Magnetic moments of HoCo9In2 (P4/mbm)

The starting structure is that of HoNi9In2 (P4/mbm), with Ni replaced by Co.

Method
VASP relaxed the atoms and the lattice in PBE, with PBE PAW potentials (Co, In_d, Ho_3), a 520 eV cutoff, Gaussian smearing of 0.1 eV and 3×3×6 k-points along the computed cell's own vectors. The spins are collinear and spin–orbit coupling is left out, so no moment has an orbital part. An atom's moment is the part within a sphere round it, so the atoms' moments needn't add up to the cell's. In a test, such moments on V to Ni lay typically 0.2 to 0.4 μB from measured ordered moments.

Computing times, on virtual CPUs of a shared server
Method | k-points | Work | Runs | Total CPU time
PBE (VASP) | 3×3×6 | 1 cell of 24 atoms, relaxed | 2 | 75 min
A total includes any relaxation, mostly from another method's geometry, and further runs for band edges, spin states, other properties or references, whose cells and meshes can differ.

The 4f electrons of Ho are frozen in the core, as in Ho³⁺, so no computed moment includes theirs. By Hund's rules the free ion has 10 μB, from spin and orbit together, and a crystal's field can lower that. The PBE formation energy is against the pure elements, each relaxed by the same method, and has no fitted corrections. In a test on known compounds, such values lay typically 0.05 eV per atom from measured enthalpies, and over 0.18 in one case of ten. It doesn't show whether the crystal is stable against other compounds.

Structure
The crystal is tetragonal (P4/mbm). Its 24-atom cell in fractional coordinates:
a, b, c = 8.218, 8.218, 4.855 Å; α, β, γ = 90°, 90°, 90°
Co 0 0.5 0.5
Co 0.5 0 0.5
Co 0.5692 0.7042 0.5
Co 0.4308 0.2958 0.5
Co 0.9308 0.2042 0.5
Co 0.0692 0.7958 0.5
Co 0.7042 0.4308 0.5
Co 0.2958 0.5692 0.5
Co 0.2042 0.0692 0.5
Co 0.7958 0.9308 0.5
Co 0.3258 0.8258 0.7551
Co 0.6742 0.1742 0.7551
Co 0.1742 0.3258 0.7551
Co 0.8258 0.6742 0.7551
Co 0.6742 0.1742 0.2449
Co 0.3258 0.8258 0.2449
Co 0.8258 0.6742 0.2449
Co 0.1742 0.3258 0.2449
In 0.1261 0.6261 0
In 0.8739 0.3739 0
In 0.3739 0.1261 0
In 0.6261 0.8739 0
Ho 0.5 0.5 0
Ho 0 0 0

Spin moments in μB, without the 4f electrons of Ho, in the same order of atoms:
PBE: 1.49 1.49 1.44 1.44 1.44 1.44 1.44 1.44 1.44 1.44 1.32 1.32 1.32 1.32 1.32 1.32 1.32 1.32 −0.07 −0.07 −0.07 −0.07 −0.32 −0.32

Results
Property | Method and value
Net spin moment of the 24-atom cell, without the 4f electrons of Ho | PBE gives 23.53 μB
Formation energy | PBE gives −0.057 eV/atom
Volume | PBE gives 13.66 Å³ per atom

In PBE the state given has parallel spins, and no gap or one of under 0.1 eV. Its spins started with sizes of 2.5 μB on Co. The crystal was relaxed from a start with parallel spins. No other order was tried, so the true one is left open. The relaxation kept the symmetry of the atoms and their starting spins. Any distortions of under 0.02 Å were then averaged out.